Relaxed structures: FeCoNi3

In FeCoNi3, a fraction x of the Fe atoms was replaced by Mn. Every composition used one cell of 10 atoms with 2 of these sites, and the atoms and the lattice relaxed.

FeCoNi3 (Cm), spin-polarized, relaxed in r2SCAN:
{"group": "Cm", "cell": {"a": 4.289, "b": 2.473, "c": 10.288, "beta": 98.11}, "sites": [["Co", "2a", 0.4004, 0, 0.2015], ["Fe", "2a", 0.0999, 0.5, 0.7995], ["Ni", "2a", 0.0006, 0, 0.0019], ["Ni", "2a", 0.1996, 0, 0.5986], ["Ni", "2a", 0.2994, 0.5, 0.3985]]}

FeCoNi3 (Cm), spin-polarized, relaxed in PBEsol:
{"group": "Cm", "cell": {"a": 4.251, "b": 2.457, "c": 10.185, "beta": 97.92}, "sites": [["Co", "2a", 0.0996, 0.5, 0.7988], ["Fe", "2a", 0.4002, 0, 0.2005], ["Ni", "2a", 0.2008, 0, 0.6019], ["Ni", "2a", 0.3002, 0.5, 0.4005], ["Ni", "2a", 0.4993, 0.5, 0.9982]]}

FeCoNi3 (Cm), spin-polarized, relaxed in r2SCAN+rVV10:
{"group": "Cm", "cell": {"a": 4.274, "b": 2.464, "c": 10.251, "beta": 98.1}, "sites": [["Co", "2a", 0.0996, 0.5, 0.7985], ["Fe", "2a", 0.4002, 0, 0.2005], ["Ni", "2a", 0.2004, 0, 0.6015], ["Ni", "2a", 0.3004, 0.5, 0.4015], ["Ni", "2a", 0.4995, 0.5, 0.9981]]}

MnFeCo2Ni6 (Pm), spin-polarized, relaxed in PBEsol:
{"group": "Pm", "cell": {"a": 4.251, "b": 2.448, "c": 10.195, "beta": 98.05}, "sites": [["Co", "1a", 0.5994, 0, 0.799], ["Co", "1b", 0.0993, 0.5, 0.7986], ["Fe", "1a", 0.4003, 0, 0.2006], ["Mn", "1b", 0.9001, 0.5, 0.2005], ["Ni", "1a", 0.2008, 0, 0.6017], ["Ni", "1a", 0.8009, 0, 0.4004], ["Ni", "1a", 0.9989, 0, 0.9984], ["Ni", "1b", 0.3016, 0.5, 0.4003], ["Ni", "1b", 0.4976, 0.5, 0.9985], ["Ni", "1b", 0.701, 0.5, 0.6021]]}

MnFeCo2Ni6 (Pm), spin-polarized, relaxed in r2SCAN+rVV10:
{"group": "Pm", "cell": {"a": 4.311, "b": 2.488, "c": 10.232, "beta": 97.95}, "sites": [["Co", "1a", 0.5987, 0, 0.7983], ["Co", "1b", 0.0992, 0.5, 0.7977], ["Fe", "1a", 0.3998, 0, 0.2008], ["Mn", "1b", 0.9002, 0.5, 0.2003], ["Ni", "1a", 0.2011, 0, 0.6016], ["Ni", "1a", 0.8016, 0, 0.4032], ["Ni", "1a", 0.9987, 0, 0.9959], ["Ni", "1b", 0.3043, 0.5, 0.4019], ["Ni", "1b", 0.4953, 0.5, 0.9978], ["Ni", "1b", 0.7011, 0.5, 0.6024]]}

MnCoNi3 (Cm), spin-polarized, relaxed in r2SCAN:
{"group": "Cm", "cell": {"a": 4.397, "b": 2.541, "c": 10.185, "beta": 98.19}, "sites": [["Co", "2a", 0.0992, 0.5, 0.7979], ["Mn", "2a", 0.4003, 0, 0.2006], ["Ni", "2a", 0.2005, 0, 0.602], ["Ni", "2a", 0.3007, 0.5, 0.402], ["Ni", "2a", 0.4992, 0.5, 0.9975]]}

MnCoNi3 (Cm), spin-polarized, relaxed in PBEsol:
{"group": "Cm", "cell": {"a": 4.219, "b": 2.438, "c": 10.154, "beta": 97.93}, "sites": [["Co", "2a", 0.4004, 0, 0.2009], ["Mn", "2a", 0.0998, 0.5, 0.7993], ["Ni", "2a", 0.2005, 0, 0.6022], ["Ni", "2a", 0.2996, 0.5, 0.3988], ["Ni", "2a", 0.4998, 0.5, 0.9988]]}
